Relaxed structures: Pt4BSi

In Pt4BSi, every Pt atom was replaced by Ni, Ir or Au. Each began in the structure of Pt4BSi, and the atoms and the lattice relaxed within its symmetry.

Pt4BSi (C2/m), relaxed in PBEsol:
{"group": "C2/m", "cell": {"a": 5.514, "b": 5.513, "c": 5.542, "beta": 93.92}, "sites": [["B", "2d", 0, 0.5, 0.5], ["Pt", "8j", 0.2332, 0.2511, 0.7388], ["Si", "2a", 0, 0, 0]]}

Pt4BSi (C2/m), relaxed in HSE06:
{"group": "C2/m", "cell": {"a": 5.537, "b": 5.526, "c": 5.539, "beta": 95.47}, "sites": [["B", "2d", 0, 0.5, 0.5], ["Pt", "8j", 0.2279, 0.2514, 0.7389], ["Si", "2a", 0, 0, 0]]}

Ni4BSi (P4/mmm), relaxed in PBEsol:
{"group": "P4/mmm", "cell": {"a": 3.508, "c": 5.184}, "sites": [["B", "1d", 0.5, 0.5, 0.5], ["Ni", "4i", 0, 0.5, 0.2725], ["Si", "1a", 0, 0, 0]]}

Ir4BSi (C2/m), unstable to distortion according to a learned potential, relaxed in PBEsol:
{"group": "C2/m", "cell": {"a": 5.527, "b": 5.721, "c": 5.297, "beta": 103.74}, "sites": [["B", "2d", 0, 0.5, 0.5], ["Ir", "8j", 0.1955, 0.2427, 0.7323], ["Si", "2a", 0, 0, 0]]}

Ir4BSi (C2/m), unstable to distortion according to a learned potential, relaxed in HSE06:
{"group": "C2/m", "cell": {"a": 5.538, "b": 5.708, "c": 5.288, "beta": 103.9}, "sites": [["B", "2d", 0, 0.5, 0.5], ["Ir", "8j", 0.1942, 0.2442, 0.7325], ["Si", "2a", 0, 0, 0]]}

Au4BSi (C2/m), unstable to distortion according to a learned potential, relaxed in PBEsol:
{"group": "C2/m", "cell": {"a": 5.859, "b": 5.965, "c": 5.75, "beta": 100.97}, "sites": [["Au", "8j", 0.1814, 0.248, 0.732], ["B", "2d", 0, 0.5, 0.5], ["Si", "2a", 0, 0, 0]]}

Au4BSi (C2/m), unstable to distortion according to a learned potential, relaxed in HSE06:
{"group": "C2/m", "cell": {"a": 5.843, "b": 6.13, "c": 5.822, "beta": 102.24}, "sites": [["Au", "8j", 0.1675, 0.2498, 0.7333], ["B", "2d", 0, 0.5, 0.5], ["Si", "2a", 0, 0, 0]]}

Au4BSi (C2/m), held on the lattice of Pt4BSi, relaxed in r2SCAN:
{"group": "C2/m", "cell": {"a": 5.546, "b": 5.54, "c": 5.559, "beta": 94.73}, "sites": [["Au", "8j", 0.2209, 0.2485, 0.7374], ["B", "2d", 0, 0.5, 0.5], ["Si", "2a", 0, 0, 0]]}

Au4BSi (C2/m), held on the lattice of Pt4BSi, relaxed in PBEsol:
{"group": "C2/m", "cell": {"a": 5.514, "b": 5.513, "c": 5.542, "beta": 93.92}, "sites": [["Au", "8j", 0.2267, 0.2486, 0.7372], ["B", "2d", 0, 0.5, 0.5], ["Si", "2a", 0, 0, 0]]}

Au4BSi (C2/m), held on the lattice of Pt4BSi, relaxed in HSE06:
{"group": "C2/m", "cell": {"a": 5.537, "b": 5.526, "c": 5.539, "beta": 95.48}, "sites": [["Au", "8j", 0.217, 0.2482, 0.7368], ["B", "2d", 0, 0.5, 0.5], ["Si", "2a", 0, 0, 0]]}
